Relaxed structures: Na2Sr6BiSbO12

In Na2Sr6BiSbO12, every Sr atom was replaced by Ca, Ba or Pb. Each began in the structure of Na2Sr6BiSbO12, and the atoms and the lattice relaxed within its symmetry.

Na2Ba6BiSbO12 (R-3), relaxed in PBE (Quantum ESPRESSO):
{"group": "R-3", "cell": {"a": 10.46, "c": 12.218}, "sites": [["Ba", "18f", 0.003, 0.6514, 0.7514], ["Bi", "3b", 0, 0, 0.5], ["Na", "6c", 0, 0, 0.2483], ["O", "18f", 0.0206, 0.8511, 0.902], ["O", "18f", 0.021, 0.177, 0.3967], ["Sb", "3a", 0, 0, 0]]}

Na2Ca6BiSbO12 (R-3), held on the lattice of Na2Sr6BiSbO12, relaxed in PBE (Quantum ESPRESSO):
{"group": "R-3", "cell": {"a": 9.973, "c": 11.809}, "sites": [["Bi", "3b", 0, 0, 0.5], ["Ca", "18f", 0.0018, 0.677, 0.7532], ["Na", "6c", 0, 0, 0.2487], ["O", "18f", 0.052, 0.2008, 0.3988], ["O", "18f", 0.0528, 0.8618, 0.9013], ["Sb", "3a", 0, 0, 0]]}
